Computed properties of WSiGe2 (P-4m2)

This crystal was built from WSiC2 (P-4m2; itself made from SiC by substitution) by replacing C by Ge.

Method
We optimised the atoms and lattice with plane-wave PBEsol in VASP, keeping the symmetry. For comparison we relaxed it with r2SCAN (GPAW).

Computing times, on virtual CPUs of a shared server
Method | k-points | One run
PBEsol (VASP) | 9×9×6 | not given
r2SCAN (GPAW) | 9×9×6 | 2.5 min on 4 CPUs
One run is the wall time to compute the 4-atom cell from scratch, at fixed geometry with those k-points, plus any analysis of its bands, orbitals and charges, which differs between methods.

A machine-learned potential finds that this structure, once disturbed, distorts and gains at least 201 meV per atom. The plasma energy is the unscreened one, from the bands' slopes on the Fermi surface, which was sampled on a fine grid of its own, and not on the k-mesh. It is not the plasmon's energy, which is shifted by transitions between bands. Among metals that have been measured, Drude fits to optical data mostly come within 10% of such values for simple and noble metals. They are up to about 40% lower for transition metals and their compounds, and lower still for strongly correlated ones. The mean over directions is a root mean square. Spin-orbit coupling can matter with W: in tests on metals with 5d elements, it lowered the plasma energy by 5% typically and 17% at most. The product ρλ of resistivity and mean free path follows from the Fermi surface alone, which was sampled on a fine grid of its own, and not on the k-mesh. It assumes one mean free path λ for all electrons, and gives neither ρ nor λ by itself. The smaller it is, the less resistivity a thin film's or wire's surfaces add. As a guide to real films it is rough: among metals that have been measured, fits to resistivity against thickness match it for some, and are larger for most, at times tenfold. The mean over directions is a harmonic one. Spin-orbit coupling can matter with W: in tests on W and Pt, it raised ρλ by 10 to 25%.

Structure
The crystal is tetragonal (P-4m2). Its primitive cell in POSCAR format:
WSiGe2
1.0
3.8053 0 0
0 3.8053 0
0 0 6.0503
Ge Si W
2 1 1
Direct
0.5 0 0.7415
0 0.5 0.2585
0.5 0.5 0.5
0 0 0

Properties
Property | Method and value
Formation energy (eV/atom) | PBEsol gives 0.943, r2SCAN gives 0.942
Volume per atom (Å³) | PBEsol gives 21.90, r2SCAN gives 22.38
Drude plasma energy (mean over directions), in eV | PBEsol gives 3.77
Resistivity times mean free path, ρλ (mean over directions), in 10⁻¹⁶ Ω m² | PBEsol gives 12.15

It has no band gap in PBEsol, and the states at the Fermi level are mainly W d. The machine-learned potential SevenNet-0 has no result, as its cell changes shape by over a third as it relaxes.

Stability
At 0 K, PBEsol finds a vibration that is very soft or unstable. In PBEsol it is unstable against its elements.